Relaxed structures: NbRh3

The amount of Al in NbRh3 was varied, by putting it in place of one Rh atom in cells of 32, 16 and 8 atoms. In each cell the atoms and the lattice relaxed.

NbRh3 (Pm-3m), relaxed in TPSS (VASP):
{"group": "Pm-3m", "cell": {"a": 3.873}, "sites": [["Nb", "1a", 0, 0, 0], ["Rh", "3c", 0, 0.5, 0.5]]}

NbRh3 (Pm-3m), relaxed in HSEsol (our DFT code):
{"group": "Pm-3m", "cell": {"a": 3.818}, "sites": [["Nb", "1a", 0, 0, 0], ["Rh", "3c", 0, 0.5, 0.5]]}

Al substituting for Rh in NbRh3 (Pm-3m), 4.17% Al, relaxed in r2SCAN (our DFT code):
{"group": "P4/mmm", "cell": {"a": 7.778, "c": 7.661}, "sites": [["Al", "1a", 0, 0, 0], ["Nb", "4j", 0.2573, 0.2573, 0], ["Nb", "4k", 0.2488, 0.2488, 0.5], ["Rh", "1b", 0, 0, 0.5], ["Rh", "1c", 0.5, 0.5, 0], ["Rh", "1d", 0.5, 0.5, 0.5], ["Rh", "2e", 0, 0.5, 0.5], ["Rh", "2f", 0, 0.5, 0], ["Rh", "8s", 0, 0.2493, 0.2456], ["Rh", "8t", 0.2494, 0.5, 0.2512]]}

Al substituting for Rh in NbRh3 (Pm-3m), 4.17% Al, relaxed in PBEsol (our DFT code):
{"group": "P4/mmm", "cell": {"a": 7.734, "c": 7.626}, "sites": [["Al", "1a", 0, 0, 0], ["Nb", "4j", 0.2571, 0.2571, 0], ["Nb", "4k", 0.2489, 0.2489, 0.5], ["Rh", "1b", 0, 0, 0.5], ["Rh", "1c", 0.5, 0.5, 0], ["Rh", "1d", 0.5, 0.5, 0.5], ["Rh", "2e", 0, 0.5, 0.5], ["Rh", "2f", 0, 0.5, 0], ["Rh", "8s", 0, 0.2496, 0.2462], ["Rh", "8t", 0.2495, 0.5, 0.2511]]}

Al substituting for Rh in NbRh3 (Pm-3m), 4.17% Al, relaxed in HSE06 (our DFT code):
{"group": "P4/mmm", "cell": {"a": 7.736, "c": 7.621}, "sites": [["Al", "1a", 0, 0, 0], ["Nb", "4j", 0.258, 0.258, 0], ["Nb", "4k", 0.2489, 0.2489, 0.5], ["Rh", "1b", 0, 0, 0.5], ["Rh", "1c", 0.5, 0.5, 0], ["Rh", "1d", 0.5, 0.5, 0.5], ["Rh", "2e", 0, 0.5, 0.5], ["Rh", "2f", 0, 0.5, 0], ["Rh", "8s", 0, 0.2494, 0.2457], ["Rh", "8t", 0.2495, 0.5, 0.2513]]}

Al substituting for Rh in NbRh3 (Pm-3m), 4.17% Al, relaxed in HSEsol (our DFT code):
{"group": "P4/mmm", "cell": {"a": 7.682, "c": 7.569}, "sites": [["Al", "1a", 0, 0, 0], ["Nb", "4j", 0.2578, 0.2578, 0], ["Nb", "4k", 0.2489, 0.2489, 0.5], ["Rh", "1b", 0, 0, 0.5], ["Rh", "1c", 0.5, 0.5, 0], ["Rh", "1d", 0.5, 0.5, 0.5], ["Rh", "2e", 0, 0.5, 0.5], ["Rh", "2f", 0, 0.5, 0], ["Rh", "8s", 0, 0.2495, 0.246], ["Rh", "8t", 0.2495, 0.5, 0.2513]]}

Al substituting for Rh in NbRh3 (Pm-3m), 8.33% Al, relaxed in r2SCAN (our DFT code):
{"group": "I4/mmm", "cell": {"a": 7.833, "c": 7.572}, "sites": [["Al", "2a", 0, 0, 0], ["Nb", "8h", 0.2405, 0.2405, 0.5], ["Rh", "2b", 0, 0, 0.5], ["Rh", "4c", 0, 0.5, 0], ["Rh", "16n", 0, 0.2494, 0.2444]]}

Al substituting for Rh in NbRh3 (Pm-3m), 8.33% Al, relaxed in PBEsol (our DFT code):
{"group": "I4/mmm", "cell": {"a": 7.786, "c": 7.544}, "sites": [["Al", "2a", 0, 0, 0], ["Nb", "8h", 0.2409, 0.2409, 0.5], ["Rh", "2b", 0, 0, 0.5], ["Rh", "4c", 0, 0.5, 0], ["Rh", "16n", 0, 0.2496, 0.2449]]}

Al substituting for Rh in NbRh3 (Pm-3m), 8.33% Al, relaxed in HSE06 (our DFT code):
{"group": "I4/mmm", "cell": {"a": 7.796, "c": 7.527}, "sites": [["Al", "2a", 0, 0, 0], ["Nb", "8h", 0.2398, 0.2398, 0.5], ["Rh", "2b", 0, 0, 0.5], ["Rh", "4c", 0, 0.5, 0], ["Rh", "16n", 0, 0.2495, 0.2446]]}

Al substituting for Rh in NbRh3 (Pm-3m), 8.33% Al, relaxed in HSEsol (our DFT code):
{"group": "I4/mmm", "cell": {"a": 7.74, "c": 7.48}, "sites": [["Al", "2a", 0, 0, 0], ["Nb", "8h", 0.24, 0.24, 0.5], ["Rh", "2b", 0, 0, 0.5], ["Rh", "4c", 0, 0.5, 0], ["Rh", "16n", 0, 0.2496, 0.2448]]}

Al substituting for Rh in NbRh3 (Pm-3m), 16.7% Al, relaxed in r2SCAN (our DFT code):
{"group": "I4/mmm", "cell": {"a": 5.621, "c": 7.4}, "sites": [["Al", "2b", 0, 0, 0.5], ["Nb", "4c", 0, 0.5, 0], ["Rh", "2a", 0, 0, 0], ["Rh", "8f", 0.25, 0.25, 0.25]]}

Al substituting for Rh in NbRh3 (Pm-3m), 16.7% Al, relaxed in PBEsol (our DFT code):
{"group": "I4/mmm", "cell": {"a": 5.585, "c": 7.379}, "sites": [["Al", "2b", 0, 0, 0.5], ["Nb", "4c", 0, 0.5, 0], ["Rh", "2a", 0, 0, 0], ["Rh", "8f", 0.25, 0.25, 0.25]]}

Al substituting for Rh in NbRh3 (Pm-3m), 16.7% Al, relaxed in TPSS (VASP):
{"group": "I4/mmm", "cell": {"a": 5.621, "c": 7.431}, "sites": [["Al", "2b", 0, 0, 0.5], ["Nb", "4c", 0, 0.5, 0], ["Rh", "2a", 0, 0, 0], ["Rh", "8f", 0.25, 0.25, 0.25]]}

Al substituting for Rh in NbRh3 (Pm-3m), 16.7% Al, relaxed in HSE06 (our DFT code):
{"group": "I4/mmm", "cell": {"a": 5.597, "c": 7.355}, "sites": [["Al", "2b", 0, 0, 0.5], ["Nb", "4c", 0, 0.5, 0], ["Rh", "2a", 0, 0, 0], ["Rh", "8f", 0.25, 0.25, 0.25]]}

Al substituting for Rh in NbRh3 (Pm-3m), 16.7% Al, relaxed in HSEsol (our DFT code):
{"group": "I4/mmm", "cell": {"a": 5.556, "c": 7.312}, "sites": [["Al", "2b", 0, 0, 0.5], ["Nb", "4c", 0, 0.5, 0], ["Rh", "2a", 0, 0, 0], ["Rh", "8f", 0.25, 0.25, 0.25]]}
